Li2TiO3 (Imm2)

The starting structure is a calculated one from the Alexandria database (agm002156566).

Method
We optimised the atoms and lattice with plane-wave r2SCAN in VASP, keeping the symmetry. We then ran the hybrid HSE06 (Quantum ESPRESSO) on the result.

Computing times, on virtual CPUs of a shared Intel Xeon server
Method | k-points | One run
r2SCAN (VASP) | 10×10×10 | not given
TM (VASP) | 10×10×10 | not given
HSE06 (Quantum ESPRESSO) | 5×5×5 | 17 min on 16 CPUs
revM06 (VASP) | 5×5×5 | not given
HSE06+BSE (VASP) | 8×8×8 | not given
One run is the wall time to compute the 6-atom cell from scratch, at fixed geometry with those k-points, plus any analysis of its bands, orbitals and charges, which differs between methods. The time of a method with +BSE in its name includes its semilocal bands and screening, but not the run whose gap it borrows.

The HSE06 k-mesh misses a band edge, which was reached by a step of 0.23 eV along the r2SCAN bands. For the thermal conductivity, force constants were fitted to randomly displaced supercells, with k-meshes of their own, for the phonons' Boltzmann equation with three-phonon, four-phonon and isotope scattering. The crystal is perfect, ordered and at its 0 K volume, and conduction and scattering by electrons are left out. With r2SCAN or PBEsol, half of about 90 measured crystals came within a fifth and nine in ten within a factor of 2, not counting the softest and most anharmonic, for which no value is given. Heat that tunnels between modes is added, by Wigner's formula. Where no program gave Born charges under r2SCAN, PBEsol's were used, which in eleven tests changed a value by up to 4%. A learned potential lacks long-range dipole forces, and is typically 10 to 25% from DFT.

Properties
Property | r2SCAN | HSE06
Band gap (eV) | 2.92 | 4.08
Formation energy (eV/atom) | −2.915 | n/a
Volume per atom (Å³) | 8.58 | n/a
Mean lattice thermal conductivity at 300 K (W/(m K)) | 10.1 | n/a

In r2SCAN the gap is indirect; the valence edge is mainly O p; the conduction edge is mainly Ti d. revM06 typically makes a semiconductor's gap 1.3 eV too wide. The hybrid revM06 in the program VASP disagrees on the band gap, giving 6.17 eV. mBJ in the program VASP has no result, as it failed a test of convergence. Excitons were added by the Bethe-Salpeter equation (HSE06+BSE, in VASP), on PBEsol bands moved rigidly to the gap of HSE06. In tests, such excitons' binding energies lay up to 35% above those of published calculations. The ions are held still. In a polar crystal their screening weakens the real binding, at times severalfold if it is well under 1 eV. The equation's k-mesh and limited bands can put its refractive index 5% off, or 10% near the absorption edge. HSE06's gap is often 1 to 3 eV too narrow in a wide-gap crystal, and about 1 eV in a thin film, which puts the excitons too low by as much, and an index up to 15% too high. In HSE06+BSE, the lowest direct exciton's binding energy is 0.58 eV, the lowest bright exciton's energy is 3.68 eV and the mean refractive index at 589 nm is 2.34. The binding energy counts from the smallest direct gap, and that exciton is bright.

Experiment
A sample of this composition has been made, with a cell that fits Fm-3m (quoted by Sokolov et al., 2023).

Stability
At 0 K, PBEsol in the program VASP finds no imaginary vibration at the zone centre.

Structure
{"space_group": "Imm2 (No. 44)", "abc_angstrom": [2.912, 8.871, 3.986], "angles": [90, 90, 90], "sites": [["Li", "4d", 0, 0.3275, 0.9994], ["O", "2a", 0, 0, 0.488], ["O", "4d", 0, 0.3507, 0.4948], ["Ti", "2a", 0, 0, 0.021]]}